Relaxed structures: SnSiGe2

Hydrostatic pressure was applied to SnSiGe2. The atoms and the lattice relaxed at each pressure.

SnSiGe2 (P-4m2), at 0.5 GPa, relaxed in r2SCAN (VASP):
{"group": "P-4m2", "cell": {"a": 4.101, "c": 5.842}, "sites": [["Ge", "2g", 0, 0.5, 0.2742], ["Si", "1c", 0.5, 0.5, 0.5], ["Sn", "1a", 0, 0, 0]]}

SnSiGe2 (P-4m2), at 0.5 GPa, relaxed in PBEsol (Quantum ESPRESSO):
{"group": "P-4m2", "cell": {"a": 4.095, "c": 5.819}, "sites": [["Ge", "2g", 0, 0.5, 0.2746], ["Si", "1c", 0.5, 0.5, 0.5], ["Sn", "1a", 0, 0, 0]]}

SnSiGe2 (P-4m2), at 1 GPa, relaxed in r2SCAN (VASP):
{"group": "P-4m2", "cell": {"a": 4.091, "c": 5.829}, "sites": [["Ge", "2g", 0, 0.5, 0.2744], ["Si", "1c", 0.5, 0.5, 0.5], ["Sn", "1a", 0, 0, 0]]}

SnSiGe2 (P-4m2), at 1 GPa, relaxed in PBEsol (Quantum ESPRESSO):
{"group": "P-4m2", "cell": {"a": 4.086, "c": 5.805}, "sites": [["Ge", "2g", 0, 0.5, 0.2747], ["Si", "1c", 0.5, 0.5, 0.5], ["Sn", "1a", 0, 0, 0]]}

SnSiGe2 (P-4m2), at 2 GPa, relaxed in r2SCAN (VASP):
{"group": "P-4m2", "cell": {"a": 4.072, "c": 5.804}, "sites": [["Ge", "2g", 0, 0.5, 0.2746], ["Si", "1c", 0.5, 0.5, 0.5], ["Sn", "1a", 0, 0, 0]]}

SnSiGe2 (P-4m2), at 2 GPa, relaxed in PBEsol (Quantum ESPRESSO):
{"group": "P-4m2", "cell": {"a": 4.067, "c": 5.778}, "sites": [["Ge", "2g", 0, 0.5, 0.2749], ["Si", "1c", 0.5, 0.5, 0.5], ["Sn", "1a", 0, 0, 0]]}
